Relaxed structures: LiMgN

In LiMgN, every Mg atom was replaced by Ca or Ba. Each began in the structure of LiMgN, and the atoms and the lattice relaxed within its symmetry.

LiMgN (Pnma), relaxed in r2SCAN (VASP):
{"group": "Pnma", "cell": {"a": 7.128, "b": 3.476, "c": 4.982}, "sites": [["Li", "4c", 0.0967, 0.25, 0.029], ["Mg", "4c", 0.1436, 0.25, 0.5209], ["N", "4c", 0.1205, 0.75, 0.2698]]}

LiMgN (Pnma), relaxed in LDA (SIESTA):
{"group": "Pnma", "cell": {"a": 7.115, "b": 3.444, "c": 4.945}, "sites": [["Li", "4c", 0.0954, 0.25, 0.0291], ["Mg", "4c", 0.1445, 0.25, 0.5201], ["N", "4c", 0.1184, 0.75, 0.2667]]}

LiCaN (Pnma), relaxed in r2SCAN (VASP):
{"group": "Pnma", "cell": {"a": 8.491, "b": 3.649, "c": 5.515}, "sites": [["Ca", "4c", 0.1556, 0.25, 0.5257], ["Li", "4c", 0.0491, 0.25, 0.0723], ["N", "4c", 0.093, 0.75, 0.2384]]}

LiCaN (Pnma), relaxed in LDA (SIESTA):
{"group": "Pnma", "cell": {"a": 8.322, "b": 3.584, "c": 5.418}, "sites": [["Ca", "4c", 0.1562, 0.25, 0.5269], ["Li", "4c", 0.0481, 0.25, 0.0745], ["N", "4c", 0.093, 0.75, 0.2412]]}

LiBaN (Pnma), relaxed in r2SCAN (VASP) (doubtful: two programs disagree under PBEsol):
{"group": "Pnma", "cell": {"a": 10.124, "b": 3.797, "c": 5.778}, "sites": [["Ba", "4c", 0.1579, 0.25, 0.5256], ["Li", "4c", 0.0353, 0.25, 0.0733], ["N", "4c", 0.0848, 0.75, 0.2144]]}

LiBaN (Pnma), relaxed in PBEsol (VASP) (doubtful: two programs disagree under PBEsol):
{"group": "Pnma", "cell": {"a": 9.89, "b": 3.775, "c": 5.791}, "sites": [["Ba", "4c", 0.1595, 0.25, 0.5242], ["Li", "4c", 0.0341, 0.25, 0.0761], ["N", "4c", 0.0826, 0.75, 0.2194]]}

LiBaN (Pnma), relaxed in LDA (SIESTA):
{"group": "Pnma", "cell": {"a": 9.854, "b": 3.74, "c": 5.729}, "sites": [["Ba", "4c", 0.1592, 0.25, 0.5273], ["Li", "4c", 0.0356, 0.25, 0.0746], ["N", "4c", 0.0832, 0.75, 0.2163]]}
